Relaxed structures: BN

In BN at 3 GPa, every B atom was replaced by Al or Ga. Each began in the structure of BN, and the atoms and the lattice relaxed at 3 GPa within its symmetry.

BN (F-43m), at 3 GPa, relaxed in r2SCAN (VASP):
{"group": "F-43m", "cell": {"a": 3.604}, "sites": [["B", "4a", 0, 0, 0], ["N", "4d", 0.25, 0.25, 0.75]]}

BN (F-43m), at 3 GPa, relaxed in WC (ABINIT):
{"group": "F-43m", "cell": {"a": 3.602}, "sites": [["B", "4a", 0, 0, 0], ["N", "4d", 0.25, 0.25, 0.75]]}

BN (F-43m), at 3 GPa, relaxed in optB88-vdW (SIESTA):
{"group": "F-43m", "cell": {"a": 3.635}, "sites": [["B", "4a", 0, 0, 0], ["N", "4d", 0.25, 0.25, 0.75]]}

AlN (F-43m), at 3 GPa, relaxed in WC (ABINIT):
{"group": "F-43m", "cell": {"a": 4.357}, "sites": [["Al", "4a", 0, 0, 0], ["N", "4d", 0.25, 0.25, 0.75]]}

AlN (F-43m), at 3 GPa, relaxed in MS2 (GPAW):
{"group": "F-43m", "cell": {"a": 4.357}, "sites": [["Al", "4a", 0, 0, 0], ["N", "4d", 0.25, 0.25, 0.75]]}

AlN (F-43m), at 3 GPa, relaxed in optB88-vdW (SIESTA):
{"group": "F-43m", "cell": {"a": 4.392}, "sites": [["Al", "4a", 0, 0, 0], ["N", "4d", 0.25, 0.25, 0.75]]}

GaN (F-43m), at 3 GPa, relaxed in WC (ABINIT):
{"group": "F-43m", "cell": {"a": 4.48}, "sites": [["Ga", "4a", 0, 0, 0], ["N", "4d", 0.25, 0.25, 0.75]]}

GaN (F-43m), at 3 GPa, relaxed in MS2 (GPAW):
{"group": "F-43m", "cell": {"a": 4.537}, "sites": [["Ga", "4a", 0, 0, 0], ["N", "4d", 0.25, 0.25, 0.75]]}

GaN (F-43m), at 3 GPa, relaxed in optB88-vdW (SIESTA):
{"group": "F-43m", "cell": {"a": 4.537}, "sites": [["Ga", "4a", 0, 0, 0], ["N", "4d", 0.25, 0.25, 0.75]]}
